Hexagonal PtMoS2Te2 from first principles

PtMoS2Te2 was built from WMoS2Te2 (P-6m2; itself made from WS2 by substitution) by replacing W by Pt.

The geometry is from PBE+D3(BJ) (GPAW, 500 eV cutoff) under symmetry constraints.

Computing times, on virtual CPUs of a shared server
Method | k-points | One run
PBE+D3(BJ) (GPAW) | 14×14×3 | 2.3 min on 2 CPUs
r2SCAN+rVV10 (VASP) | 14×14×3 | not given
One run is the wall time to compute the 6-atom cell from scratch, at fixed geometry with those k-points, plus any analysis of its bands, orbitals and charges, which differs between methods.

A machine-learned potential finds that this structure, once disturbed, distorts and gains at least 247 meV per atom. The density of states is a broadened average over interpolated bands, and can be 20% or more from the value at the Fermi level itself. The formation energy's elemental references include the S8 molecule.

Method | Formation energy (eV/atom) | Volume per atom (Å³) | Density of states at E_F (states/eV per atom)
PBE+D3(BJ) | −0.081 | 20.72 | 0.56

It has no band gap in PBE+D3(BJ), and the states at the Fermi level are mainly Pt d and S p.

data_PtMoS2Te2
_symmetry_space_group_name_H-M 'P-6m2'
_symmetry_Int_Tables_number 187
_cell_length_a 3.474
_cell_length_b 3.474
_cell_length_c 11.891
_cell_angle_alpha 90
_cell_angle_beta 90
_cell_angle_gamma 120
loop_
_atom_site_label
_atom_site_fract_x
_atom_site_fract_y
_atom_site_fract_z
S1 0 0 0.1174
Mo1 0 0 0.5
Te1 0.6667 0.3333 0.347
Pt1 0.6667 0.3333 0